Relaxed structures: BaGa

One point defect at a time was put into BaGa: Ga interstitial; Ba interstitial; O interstitial. The perfect cell has 28 atoms. Its lattice was held, and the atoms relaxed.

BaGa (R-3m), relaxed in r2SCAN:
{"group": "R-3m", "cell": {"a": 4.452, "c": 27.575}, "sites": [["Ba", "6c", 0, 0, 0.0871], ["Ga", "6c", 0, 0, 0.3317]]}

BaGa (R-3m), relaxed in PBEsol:
{"group": "R-3m", "cell": {"a": 4.39, "c": 26.897}, "sites": [["Ba", "6c", 0, 0, 0.0882], ["Ga", "6c", 0, 0, 0.3302]]}

BaGa (R-3m), relaxed in r2SCAN+rVV10:
{"group": "R-3m", "cell": {"a": 4.421, "c": 27.303}, "sites": [["Ba", "6c", 0, 0, 0.0878], ["Ga", "6c", 0, 0, 0.3319]]}

A neutral Ga interstitial in BaGa (R-3m), 28-atom cell, relaxed in r2SCAN:
{"group": "R-3", "cell": {"a": 11.779, "c": 27.575}, "sites": [["Ba", "6c", 0, 0, 0.4152], ["Ba", "18f", 0.0441, 0.8047, 0.2533], ["Ba", "18f", 0.0497, 0.8116, 0.0787], ["Ga", "3a", 0, 0, 0], ["Ga", "6c", 0, 0, 0.1677], ["Ga", "18f", 0.0478, 0.8102, 0.831], ["Ga", "18f", 0.048, 0.8087, 0.4991]]}

A neutral Ga interstitial in BaGa (R-3m), 28-atom cell, relaxed in PBEsol:
{"group": "R-3", "cell": {"a": 11.615, "c": 26.897}, "sites": [["Ba", "6c", 0, 0, 0.4136], ["Ba", "18f", 0.0445, 0.8047, 0.2542], ["Ba", "18f", 0.0511, 0.811, 0.0779], ["Ga", "3a", 0, 0, 0], ["Ga", "6c", 0, 0, 0.1673], ["Ga", "18f", 0.0477, 0.8089, 0.4991], ["Ga", "18f", 0.0481, 0.8103, 0.8309]]}

A neutral Ga interstitial in BaGa (R-3m), 28-atom cell, relaxed in r2SCAN+rVV10:
{"group": "R-3", "cell": {"a": 11.698, "c": 27.303}, "sites": [["Ba", "6c", 0, 0, 0.4139], ["Ba", "18f", 0.0442, 0.805, 0.254], ["Ba", "18f", 0.0501, 0.8112, 0.0784], ["Ga", "3a", 0, 0, 0], ["Ga", "6c", 0, 0, 0.1675], ["Ga", "18f", 0.0478, 0.8101, 0.8312], ["Ga", "18f", 0.0479, 0.809, 0.4991]]}

A neutral Ba interstitial in BaGa (R-3m), 28-atom cell, relaxed in r2SCAN:
{"group": "R-3", "cell": {"a": 11.779, "c": 27.575}, "sites": [["Ba", "3a", 0, 0, 0], ["Ba", "6c", 0, 0, 0.4127], ["Ba", "18f", 0.0404, 0.8059, 0.2539], ["Ba", "18f", 0.0504, 0.7903, 0.0807], ["Ga", "6c", 0, 0, 0.1553], ["Ga", "18f", 0.046, 0.8104, 0.8377], ["Ga", "18f", 0.052, 0.8132, 0.499]]}

A neutral Ba interstitial in BaGa (R-3m), 28-atom cell, relaxed in PBEsol:
{"group": "R-3", "cell": {"a": 11.615, "c": 26.897}, "sites": [["Ba", "3a", 0, 0, 0], ["Ba", "6c", 0, 0, 0.4116], ["Ba", "18f", 0.0417, 0.8078, 0.254], ["Ba", "18f", 0.0519, 0.7905, 0.0795], ["Ga", "6c", 0, 0, 0.1506], ["Ga", "18f", 0.0468, 0.8105, 0.8382], ["Ga", "18f", 0.0522, 0.8134, 0.4985]]}

A neutral Ba interstitial in BaGa (R-3m), 28-atom cell, relaxed in r2SCAN+rVV10:
{"group": "R-3", "cell": {"a": 11.698, "c": 27.303}, "sites": [["Ba", "3a", 0, 0, 0], ["Ba", "6c", 0, 0, 0.412], ["Ba", "18f", 0.041, 0.8067, 0.2541], ["Ba", "18f", 0.0506, 0.7908, 0.0796], ["Ga", "6c", 0, 0, 0.154], ["Ga", "18f", 0.0464, 0.8104, 0.8375], ["Ga", "18f", 0.0517, 0.8129, 0.4995]]}

A neutral O interstitial in BaGa (R-3m), 28-atom cell, spin-polarized, relaxed in r2SCAN:
{"group": "R-3", "cell": {"a": 11.779, "c": 27.575}, "sites": [["Ba", "6c", 0, 0, 0.4121], ["Ba", "18f", 0.045, 0.8305, 0.0693], ["Ba", "18f", 0.0575, 0.8199, 0.2527], ["Ga", "6c", 0, 0, 0.1669], ["Ga", "18f", 0.0453, 0.8072, 0.5004], ["Ga", "18f", 0.0493, 0.809, 0.8375], ["O", "3a", 0, 0, 0]]}

A neutral O interstitial in BaGa (R-3m), 28-atom cell, spin-polarized, relaxed in PBEsol:
{"group": "R-3", "cell": {"a": 11.615, "c": 26.897}, "sites": [["Ba", "6c", 0, 0, 0.4113], ["Ba", "18f", 0.045, 0.8303, 0.0687], ["Ba", "18f", 0.0569, 0.8184, 0.254], ["Ga", "6c", 0, 0, 0.1685], ["Ga", "18f", 0.045, 0.807, 0.4995], ["Ga", "18f", 0.0489, 0.8092, 0.8376], ["O", "3a", 0, 0, 0]]}

A neutral O interstitial in BaGa (R-3m), 28-atom cell, spin-polarized, relaxed in r2SCAN+rVV10:
{"group": "R-3", "cell": {"a": 11.698, "c": 27.303}, "sites": [["Ba", "6c", 0, 0, 0.4114], ["Ba", "18f", 0.0451, 0.8301, 0.0691], ["Ba", "18f", 0.0574, 0.8197, 0.2536], ["Ga", "6c", 0, 0, 0.167], ["Ga", "18f", 0.0456, 0.8074, 0.5008], ["Ga", "18f", 0.0492, 0.8089, 0.8368], ["O", "3a", 0, 0, 0]]}
